Relaxed structures: HfZrN2

Films of HfZrN2 were cut with (001) or (101) faces. Each has the bulk's composition, and bare surfaces. Indices refer to the conventional cell of the ordered crystal (I41/amd). On the cubic axes of the simpler crystal in which Zr and Hf aren't told apart, (001) is of the type {100} and (101) is of the type {210}. The in-plane lattice was held at the bulk's, and all atoms relaxed.

The (101) surface of HfZrN2 (I41/amd), 8.1 Å film, relaxed in PBEsol (Quantum ESPRESSO):
16
Lattice="5.5409 0 0 -1.8482 4.1311 0 0 0 20.0831" pbc="T T F"
N 1.932 0.864 6.557
Zr 0.996 2.924 6.642
N 2.716 3.694 7.533
Hf 3.614 1.617 7.608
Hf 0.841 0.376 8.416
N -0.006 2.476 8.443
N 2.739 1.225 9.509
Zr 1.785 3.278 9.612
Zr -0.867 2.091 10.472
N 0.028 0.012 10.574
N 0.925 2.893 11.64
Hf 1.926 0.862 11.667
N 3.744 1.675 12.55
Hf 2.846 3.752 12.475
Zr -0.077 2.444 13.441
N 0.835 0.373 13.526
